Relaxed structures: RbLaMn4As4

Shear strain was applied to RbLaMn4As4 between [010] and [001]. The strain is the decrease of the right angle between them, in hundredths of a radian. Indices refer to the conventional cell of the ordered crystal (C2/m). On the tetragonal axes of the simpler crystal in which Rb and La aren't told apart, [001] is of the type <100> and [010] is of the type <100>. Only the atoms relaxed in the strained cells.

RbLaMn4As4 (C2/m), +2.25% shear strain between [010] and [001], spin-polarized, relaxed in PBE (Quantum ESPRESSO):
10
Lattice="-2.0425 -1.9775 6.5334 1.9985 -1.932 6.5334 0.0911 8.101 0.001" pbc="T T T"
La 0 0.001 0.001
Rb 0.045 4.05 0
Mn 0.075 6.18 3.157
Mn 0.021 2.005 3.361
As 0.046 4.219 4.644
As -0.006 -0.101 4.821
As 0.053 4.291 8.247
As 0.001 -0.027 8.424
Mn 0.026 2.186 9.707
Mn -0.028 -1.989 9.91

RbLaMn4As4 (C2/m), +4.5% shear strain between [010] and [001], spin-polarized, relaxed in PBE (Quantum ESPRESSO):
{"group": "P-1", "cell": {"a": 4.042, "b": 7.088, "c": 8.103, "alpha": 105.24, "beta": 92.58, "gamma": 105.83}, "sites": [["As", "2i", 0.3561, 0.7107, 0.6923], ["As", "2i", 0.3711, 0.7378, 0.1657], ["La", "1a", 0, 0, 0], ["Mn", "2i", 0.2389, 0.4832, 0.8794], ["Mn", "2i", 0.258, 0.5143, 0.3717], ["Rb", "1b", 0, 0, 0.5]]}

RbLaMn4As4 (C2/m), +6.75% shear strain between [010] and [001], spin-polarized, relaxed in PBE (Quantum ESPRESSO):
{"group": "P-1", "cell": {"a": 4.043, "b": 7.076, "c": 8.106, "alpha": 104.89, "beta": 93.87, "gamma": 105.49}, "sites": [["As", "2i", 0.3565, 0.7105, 0.6922], ["As", "2i", 0.372, 0.7375, 0.1656], ["La", "1a", 0, 0, 0], ["Mn", "2i", 0.2376, 0.4832, 0.8794], ["Mn", "2i", 0.2583, 0.5144, 0.3718], ["Rb", "1b", 0, 0, 0.5]]}
